Relaxed structures: CuCd2As2O8

In CuCd2As2O8, a fraction x of the Cd atoms was replaced by Hg. Every composition used one cell of 13 atoms with 2 of these sites, and the atoms and the lattice relaxed.

CuCd2As2O8 (P-1), spin-polarized, relaxed in HSE06:
{"group": "P-1", "cell": {"a": 5.027, "b": 5.755, "c": 7.048, "alpha": 71.78, "beta": 86.71, "gamma": 69.59}, "sites": [["As", "2i", 0.3765, 0.3201, 0.7854], ["Cd", "2i", 0.2815, 0.2697, 0.3084], ["Cu", "1a", 0, 0, 0], ["O", "2i", 0.184, 0.6308, 0.6689], ["O", "2i", 0.2315, 0.2038, 0.0027], ["O", "2i", 0.2983, 0.6798, 0.1588], ["O", "2i", 0.3938, 0.1313, 0.6412]]}

CuCd2As2O8 (P-1), spin-polarized, relaxed in PBEsol:
{"group": "P-1", "cell": {"a": 4.957, "b": 5.747, "c": 6.999, "alpha": 71.75, "beta": 85.79, "gamma": 69.71}, "sites": [["As", "2i", 0.3779, 0.317, 0.7853], ["Cd", "2i", 0.2815, 0.2721, 0.3114], ["Cu", "1a", 0, 0, 0], ["O", "2i", 0.1924, 0.6307, 0.6628], ["O", "2i", 0.229, 0.2042, 0.0102], ["O", "2i", 0.2886, 0.6824, 0.1609], ["O", "2i", 0.3843, 0.1223, 0.644]]}

CuCd2As2O8 (P-1), spin-polarized, relaxed in r2SCAN+D3(BJ):
{"group": "P-1", "cell": {"a": 4.891, "b": 5.717, "c": 6.952, "alpha": 72.02, "beta": 84.83, "gamma": 70.23}, "sites": [["As", "2i", 0.3794, 0.3201, 0.7856], ["Cd", "2i", 0.2812, 0.2684, 0.316], ["Cu", "1a", 0, 0, 0], ["O", "2i", 0.2039, 0.6317, 0.663], ["O", "2i", 0.2277, 0.2107, 0.0116], ["O", "2i", 0.2826, 0.6855, 0.1654], ["O", "2i", 0.3762, 0.1232, 0.6485]]}

CuCdHgAs2O8 (P1), spin-polarized, relaxed in PBEsol:
13
Lattice="4.9553 0.026 0.0611 1.9642 5.4363 -0.1799 0.4638 2.3221 6.6272" pbc="T T T"
O 1.533 1.151 0.041
O 2.845 4.156 0.94
As 4.524 4.259 1.316
Hg 2.082 2.252 2.081
O 4.831 2.846 2.19
O 4.991 5.614 2.24
O 2.43 2.11 4.336
O 2.494 4.899 4.274
Cd 5.317 5.539 4.472
As 2.862 3.531 5.182
O 4.542 3.679 5.531
O 5.851 6.65 6.456
Cu 5.417 2.367 6.679

CuCdHgAs2O8 (P1), spin-polarized, relaxed in r2SCAN:
13
Lattice="4.9433 0.0107 0.0788 1.9422 5.4412 -0.1957 0.4795 2.2969 6.6149" pbc="T T T"
O 1.533 1.17 0.03
O 2.83 4.166 0.939
As 4.495 4.231 1.311
Hg 2.054 2.224 2.092
O 4.784 2.818 2.174
O 4.974 5.573 2.224
O 2.441 2.113 4.341
O 2.52 4.889 4.273
Cd 5.31 5.526 4.456
As 2.874 3.525 5.175
O 4.541 3.64 5.524
O 5.836 6.598 6.453
Cu 5.42 2.329 6.688

CuCdHgAs2O8 (P1), spin-polarized, relaxed in r2SCAN+D3(BJ):
13
Lattice="4.9042 0.0057 0.124 1.92 5.4123 -0.1849 0.5345 2.2744 6.5649" pbc="T T T"
O 1.518 1.188 0.061
O 2.791 4.152 0.971
As 4.454 4.198 1.338
Hg 2.022 2.202 2.122
O 4.72 2.793 2.219
O 4.976 5.542 2.221
O 2.578 4.859 4.233
O 2.436 2.087 4.35
Cd 5.327 5.488 4.435
As 2.91 3.503 5.154
O 4.576 3.596 5.497
O 5.845 6.525 6.429
Cu 5.437 2.301 6.684

CuHg2As2O8 (P-1), spin-polarized, relaxed in PBEsol (doubtful: two programs disagree under PBEsol):
{"group": "P-1", "cell": {"a": 5.071, "b": 5.432, "c": 7.708, "alpha": 72.42, "beta": 78.97, "gamma": 70.22}, "sites": [["As", "2i", 0.404, 0.0639, 0.2258], ["Cu", "1a", 0, 0, 0], ["Hg", "2i", 0.1889, 0.5428, 0.6629], ["O", "2i", 0.2093, 0.2248, 0.3912], ["O", "2i", 0.226, 0.1944, 0.0369], ["O", "2i", 0.2766, 0.8819, 0.8085], ["O", "2i", 0.4171, 0.7271, 0.3186]]}

CuHg2As2O8 (P-1), spin-polarized, relaxed in r2SCAN (doubtful: two programs disagree under PBEsol):
{"group": "P-1", "cell": {"a": 5.046, "b": 5.426, "c": 7.689, "alpha": 71.9, "beta": 79.66, "gamma": 70.69}, "sites": [["As", "2i", 0.4019, 0.0679, 0.2276], ["Cu", "1a", 0, 0, 0], ["Hg", "2i", 0.1906, 0.5415, 0.6633], ["O", "2i", 0.2132, 0.2263, 0.3907], ["O", "2i", 0.2243, 0.1988, 0.0379], ["O", "2i", 0.2773, 0.8832, 0.8084], ["O", "2i", 0.4134, 0.7324, 0.3182]]}
